Relaxed structures: CoCu

Films of CoCu with (11-20) faces were cut to different thicknesses. Each has the bulk's composition, and bare surfaces. The in-plane lattice was held at the bulk's, and all atoms relaxed.

The (11-20) surface of CoCu (P-6m2), 4.9 Å film, spin-polarized, relaxed in PBEsol (Quantum ESPRESSO):
8
Lattice="4.1686 0 0 0 4.249 0 0 0 16.6811" pbc="T T F"
Cu 2.084 0.732 6.515
Co 0 2.061 6.685
Cu 2.084 2.878 7.67
Co 0 4.242 7.684
Cu 2.084 0.754 9.011
Co 0 2.118 8.997
Co 0 4.186 9.997
Cu 2.084 2.857 10.166

The (11-20) surface of CoCu (P-6m2), 6.1 Å film, spin-polarized, relaxed in PBEsol (Quantum ESPRESSO):
10
Lattice="4.1686 0 0 0 4.249 0 0 0 17.9082" pbc="T T F"
Cu 2.084 0.722 6.495
Co 0 2.068 6.669
Cu 2.084 2.867 7.666
Co 0 4.242 7.713
Cu 2.084 0.727 8.954
Co 0 2.138 8.954
Cu 2.084 2.867 10.243
Co 0 4.242 10.196
Co 0 2.068 11.24
Cu 2.084 0.722 11.413

The (11-20) surface of CoCu (P-6m2), 7.4 Å film, spin-polarized, relaxed in PBEsol (Quantum ESPRESSO):
12
Lattice="4.1686 0 0 0 4.249 0 0 0 19.1352" pbc="T T F"
Cu 2.084 0.723 6.49
Co 0 2.059 6.699
Cu 2.084 2.868 7.664
Co 0 4.229 7.691
Cu 2.084 0.731 8.944
Co 0 2.136 9
Co 0 0.011 10.135
Cu 2.084 2.856 10.191
Co 0 2.105 11.444
Cu 2.084 0.744 11.471
Co 0 4.184 12.436
Cu 2.084 2.848 12.645

The (11-20) surface of CoCu (P-6m2), 8.6 Å film, spin-polarized, relaxed in PBEsol (Quantum ESPRESSO):
14
Lattice="4.1686 0 0 0 4.249 0 0 0 20.3623" pbc="T T F"
Cu 2.084 0.72 6.49
Co 0 2.058 6.687
Cu 2.084 2.865 7.652
Co 0 4.233 7.701
Cu 2.084 0.724 8.94
Co 0 2.135 8.966
Co 0 0.008 10.181
Cu 2.084 2.848 10.181
Cu 2.084 0.724 11.422
Co 0 2.135 11.396
Cu 2.084 2.865 12.711
Co 0 4.233 12.661
Co 0 2.058 13.675
Cu 2.084 0.72 13.872
